Tetragonal CuAlSnS4 from first principles

This crystal was derived from AgAlSnSe4 (I-4) by replacing Se by S, then replacing Ag by Cu.

We optimised the atoms and lattice with plane-wave HSE06, keeping the symmetry. For comparison we relaxed it with r2SCAN, r2SCAN+SOC and the machine-learned potential SevenNet-l3i5.

Computing times, on virtual CPUs of a shared Intel Xeon server
Method | k-points | One run
HSE06 | 3×3×3 | 2.4 min on 1 CPU
r2SCAN | 6×6×6 | 2.4 min on 1 CPU
r2SCAN+SOC | 6×6×6 | 2.3 min on 2 CPUs
HISS | 3×3×3 | 2.3 min on 1 CPU
SevenNet-l3i5 | n/a | under 1 s on 1 CPU
One run is the wall time to compute the 7-atom cell from scratch, at fixed geometry with those k-points, plus any analysis of its bands, orbitals and charges, which differs between methods. Semilocal runs correct the energies, forces and stresses of HSE06 and HISS for a coarse k-mesh, and a single run's time leaves them out.

The formation energy's elemental references include the S8 molecule. The HSE06 k-mesh is coarse, which can put its gap about 0.05 eV off.

data_CuAlSnS4
_symmetry_space_group_name_H-M 'I-4'
_symmetry_Int_Tables_number 82
_cell_length_a 5.476
_cell_length_b 5.476
_cell_length_c 10.371
_cell_angle_alpha 90
_cell_angle_beta 90
_cell_angle_gamma 90
loop_
_atom_site_label
_atom_site_fract_x
_atom_site_fract_y
_atom_site_fract_z
Al1 0.5 0 0.25
S1 0.2484 0.2411 0.1332
Cu1 0 0 0
Sn1 0 0 0.5

Al has 4 S at 2.26 Å; Cu has 4 S at 2.35 Å; Sn has 4 S at 2.41 Å.

Property | HSE06 | r2SCAN | r2SCAN+SOC | SevenNet-l3i5
Band gap (eV) | 2.43 | 1.46 | 1.44 | n/a
Formation energy (eV/atom) | −0.728 | −0.761 | −0.759 | −0.622
Volume per atom (Å³) | 22.22 | 21.91 | 21.90 | 22.47
Bulk modulus (GPa) | n/a | n/a | n/a | 39
Harmonic-mean electron mass (m_e) | n/a | 0.275 | n/a | n/a
Harmonic-mean hole mass (m_e) | n/a | 0.67 | n/a | n/a

In HSE06 the gap is direct. The hybrid HISS in a DFT program disagrees on the band gap, giving 3.13 eV. PBEsol in a DFT program disagrees on the harmonic-mean hole mass, giving 0.47 m_e.

At 0 K, HSE06 finds no imaginary vibration at the zone centre.